Relaxed structures: Cr3Ir

In Cr3Ir, one Ir atom in 8 was replaced by Al, Ti or Zn. All runs used one cell of 32 atoms, in which the atoms and the lattice relaxed.

Cr3Ir (Pm-3n), relaxed in optPBE-vdW (VASP):
{"group": "Pm-3n", "cell": {"a": 4.652}, "sites": [["Cr", "6d", 0, 0.25, 0.5], ["Ir", "2a", 0, 0, 0]]}

Al substituting for Ir in Cr3Ir (Pm-3n), 1 in 8, relaxed in r2SCAN (our DFT code):
{"group": "Im-3", "cell": {"a": 9.212}, "sites": [["Al", "2a", 0, 0, 0], ["Cr", "24g", 0, 0.1246, 0.2476], ["Cr", "24g", 0, 0.3745, 0.2495], ["Ir", "6b", 0, 0, 0.5], ["Ir", "8c", 0.25, 0.25, 0.25]]}

Al substituting for Ir in Cr3Ir (Pm-3n), 1 in 8, relaxed in PBEsol (our DFT code):
{"group": "Im-3", "cell": {"a": 9.173}, "sites": [["Al", "2a", 0, 0, 0], ["Cr", "24g", 0, 0.1235, 0.248], ["Cr", "24g", 0, 0.375, 0.2498], ["Ir", "6b", 0, 0, 0.5], ["Ir", "8c", 0.25, 0.25, 0.25]]}

Al substituting for Ir in Cr3Ir (Pm-3n), 1 in 8, relaxed in optPBE-vdW (VASP):
{"group": "Im-3", "cell": {"a": 9.291}, "sites": [["Al", "2a", 0, 0, 0], ["Cr", "24g", 0, 0.1237, 0.2474], ["Cr", "24g", 0, 0.3748, 0.2496], ["Ir", "6b", 0, 0, 0.5], ["Ir", "8c", 0.25, 0.25, 0.25]]}

Al substituting for Ir in Cr3Ir (Pm-3n), 1 in 8, relaxed in r2SCAN+rVV10+SOC (our DFT code):
{"group": "Im-3", "cell": {"a": 9.188}, "sites": [["Al", "2a", 0, 0, 0], ["Cr", "24g", 0, 0.1246, 0.2477], ["Cr", "24g", 0, 0.3745, 0.2496], ["Ir", "6b", 0, 0, 0.5], ["Ir", "8c", 0.25, 0.25, 0.25]]}

Al substituting for Ir in Cr3Ir (Pm-3n), 1 in 8, relaxed in HSE06 (our DFT code):
{"group": "Im-3", "cell": {"a": 9.165}, "sites": [["Al", "2a", 0, 0, 0], ["Cr", "24g", 0, 0.1311, 0.2461], ["Cr", "24g", 0, 0.3697, 0.2482], ["Ir", "6b", 0, 0, 0.5], ["Ir", "8c", 0.25, 0.25, 0.25]]}

Ti substituting for Ir in Cr3Ir (Pm-3n), 1 in 8, relaxed in r2SCAN (our DFT code):
{"group": "Im-3", "cell": {"a": 9.231}, "sites": [["Cr", "24g", 0, 0.125, 0.2504], ["Cr", "24g", 0, 0.3738, 0.2498], ["Ir", "6b", 0, 0, 0.5], ["Ir", "8c", 0.25, 0.25, 0.25], ["Ti", "2a", 0, 0, 0]]}

Ti substituting for Ir in Cr3Ir (Pm-3n), 1 in 8, relaxed in PBEsol (our DFT code):
{"group": "Im-3", "cell": {"a": 9.19}, "sites": [["Cr", "24g", 0, 0.124, 0.2504], ["Cr", "24g", 0, 0.3742, 0.2499], ["Ir", "6b", 0, 0, 0.5], ["Ir", "8c", 0.25, 0.25, 0.25], ["Ti", "2a", 0, 0, 0]]}

Ti substituting for Ir in Cr3Ir (Pm-3n), 1 in 8, relaxed in optPBE-vdW (VASP):
{"group": "Im-3", "cell": {"a": 9.309}, "sites": [["Cr", "24g", 0, 0.1242, 0.2501], ["Cr", "24g", 0, 0.374, 0.2497], ["Ir", "6b", 0, 0, 0.5], ["Ir", "8c", 0.25, 0.25, 0.25], ["Ti", "2a", 0, 0, 0]]}

Ti substituting for Ir in Cr3Ir (Pm-3n), 1 in 8, relaxed in r2SCAN+rVV10+SOC (our DFT code):
{"group": "Im-3", "cell": {"a": 9.207}, "sites": [["Cr", "24g", 0, 0.125, 0.2505], ["Cr", "24g", 0, 0.374, 0.2496], ["Ir", "6b", 0, 0, 0.5], ["Ir", "8c", 0.25, 0.25, 0.25], ["Ti", "2a", 0, 0, 0]]}

Ti substituting for Ir in Cr3Ir (Pm-3n), 1 in 8, relaxed in HSE06 (our DFT code):
{"group": "Im-3", "cell": {"a": 9.175}, "sites": [["Cr", "24g", 0, 0.1253, 0.2498], ["Cr", "24g", 0, 0.3742, 0.2496], ["Ir", "6b", 0, 0, 0.5], ["Ir", "8c", 0.25, 0.25, 0.25], ["Ti", "2a", 0, 0, 0]]}

Zn substituting for Ir in Cr3Ir (Pm-3n), 1 in 8, relaxed in r2SCAN (our DFT code):
{"group": "Im-3", "cell": {"a": 9.207}, "sites": [["Cr", "24g", 0, 0.1239, 0.247], ["Cr", "24g", 0, 0.3751, 0.2494], ["Ir", "6b", 0, 0, 0.5], ["Ir", "8c", 0.25, 0.25, 0.25], ["Zn", "2a", 0, 0, 0]]}

Zn substituting for Ir in Cr3Ir (Pm-3n), 1 in 8, relaxed in PBEsol (our DFT code):
{"group": "Im-3", "cell": {"a": 9.168}, "sites": [["Cr", "24g", 0, 0.123, 0.2476], ["Cr", "24g", 0, 0.3755, 0.2498], ["Ir", "6b", 0, 0, 0.5], ["Ir", "8c", 0.25, 0.25, 0.25], ["Zn", "2a", 0, 0, 0]]}

Zn substituting for Ir in Cr3Ir (Pm-3n), 1 in 8, relaxed in optPBE-vdW (VASP):
{"group": "Im-3", "cell": {"a": 9.289}, "sites": [["Cr", "24g", 0, 0.1234, 0.2475], ["Cr", "24g", 0, 0.3752, 0.2495], ["Ir", "6b", 0, 0, 0.5], ["Ir", "8c", 0.25, 0.25, 0.25], ["Zn", "2a", 0, 0, 0]]}

Zn substituting for Ir in Cr3Ir (Pm-3n), 1 in 8, relaxed in r2SCAN+rVV10+SOC (our DFT code):
{"group": "Im-3", "cell": {"a": 9.182}, "sites": [["Cr", "24g", 0, 0.1239, 0.2471], ["Cr", "24g", 0, 0.3751, 0.2496], ["Ir", "6b", 0, 0, 0.5], ["Ir", "8c", 0.25, 0.25, 0.25], ["Zn", "2a", 0, 0, 0]]}

Zn substituting for Ir in Cr3Ir (Pm-3n), 1 in 8, relaxed in HSE06 (our DFT code):
{"group": "Im-3", "cell": {"a": 9.162}, "sites": [["Cr", "24g", 0, 0.1309, 0.2456], ["Cr", "24g", 0, 0.3704, 0.2482], ["Ir", "6b", 0, 0, 0.5], ["Ir", "8c", 0.25, 0.25, 0.25], ["Zn", "2a", 0, 0, 0]]}
